Orthorhombic Ti2CuIr from first principles

This crystal was modelled from TiCu (P4/nmm) by making a 1 + 1 superlattice of Cu and Ir (110) planes.

How was it computed?
r2SCAN: meta-GGA DFT (VASP), gave the structure
PBEsol: plane-wave DFT (VASP), relaxed for itself
PET-OMAD-S: machine-learned potential, relaxed for itself

Computing times, on virtual CPUs of a shared Intel Xeon server
Method | k-points | One run
r2SCAN (VASP) | 9×9×7 | not given
r2SCAN (GPAW) | 9×9×7 | 3.5 min on 8 CPUs
PBEsol (VASP) | 9×9×7 | not given
PET-OMAD-S | n/a | under 1 s on 1 CPU
One run is the wall time to compute the 8-atom cell from scratch, at fixed geometry with those k-points, plus any analysis of its bands, orbitals and charges, which differs between methods.

The density of states is a broadened average over interpolated bands, and can be 20% or more from the value at the Fermi level itself.

Where are the atoms?
The crystal is orthorhombic (Pmma). Its primitive cell in extended XYZ format, in Å:
8
Lattice="0 4.379 0 0 0 4.3984 6.1586 0 0" pbc="T T T"
Ti 5.299 3.284 1.1
Ti 5.23 1.095 3.299
Ti 0.859 1.095 1.1
Ti 0.929 3.284 3.299
Ir 2.201 3.284 1.1
Ir 3.957 1.095 1.1
Cu 2.386 1.095 3.299
Cu 3.772 3.284 3.299

What does the calculation predict?
Property | r2SCAN | PBEsol | PET-OMAD-S
Formation energy (eV/atom) | −0.408 | −0.368 | −0.405
Volume per atom (Å³) | 14.83 | 14.46 | 14.47
Bulk modulus (GPa) | n/a | n/a | 158
Density of states within 0.4 eV of E_F (states/eV per atom) | 0.85 | 0.88 | n/a

It has no band gap in r2SCAN, and the states at the Fermi level are mainly Ti d and Ir d.

What is known of its stability?
At 0 K, PET-OMAD-S finds no imaginary vibration in a supercell of 64 atoms.